Trigonal Zr2HfNb2N5 from first principles

This crystal was derived from Zr2TaNb2N5 (R3m; itself made from NbN by substitution) by replacing Ta by Hf.

Method
The geometry is from PBEsol (VASP, 520 eV cutoff) under symmetry constraints. Values from the machine-learned potential PET-OMAD-S follow a separate relaxation.

Computing times, on virtual CPUs of a shared server
Method | k-points | One run
PBEsol (VASP) | 11×11×11 | 2.7 min on 8 CPUs
r2SCAN+rVV10 (VASP) | 11×11×11 | 8.3 min on 8 CPUs
PET-OMAD-S | n/a | under 1 s on 1 CPU
One run is the wall time to compute the 10-atom cell from scratch, at fixed geometry with those k-points, plus any analysis of its bands, orbitals and charges, which differs between methods.

A machine-learned potential finds that this structure, once disturbed, distorts and gains at least 5 meV per atom. The density of states is a broadened average over interpolated bands, and can be 20% or more from the value at the Fermi level itself.

Structure
data_Zr2HfNb2N5
_symmetry_space_group_name_H-M 'R3m'
_symmetry_Int_Tables_number 160
_cell_length_a 3.164
_cell_length_b 3.164
_cell_length_c 38.612
_cell_angle_alpha 90
_cell_angle_beta 90
_cell_angle_gamma 120
loop_
_atom_site_label
_atom_site_fract_x
_atom_site_fract_y
_atom_site_fract_z
N1 0 0 0.0001
N2 0 0 0.3994
N3 0 0 0.8004
N4 0 0 0.1985
N5 0 0 0.6015
Zr1 0 0 0.0998
Zr2 0 0 0.899
Nb1 0 0 0.7001
Nb2 0 0 0.4998
Hf1 0 0 0.3013

Properties
Property | Method and value
Formation energy (eV/atom) | PBEsol gives −1.683, PET-OMAD-S gives −1.652
Volume per atom (Å³) | PBEsol gives 11.16, PET-OMAD-S gives 11.17
Bulk modulus (GPa) | PET-OMAD-S gives 258
Density of states at E_F (states/eV per atom) | PBEsol gives 0.31

It has no band gap in PBEsol, and the states at the Fermi level are mainly Nb d and Zr d. With 15×15×15 k-points in place of 11×11×11, PBEsol gives a density of states at E_F of 0.36 states/eV per atom.

Stability
At 0 K, PET-OMAD-S finds it unstable, with imaginary vibration in a supercell of 40 atoms (down to 220i cm⁻¹).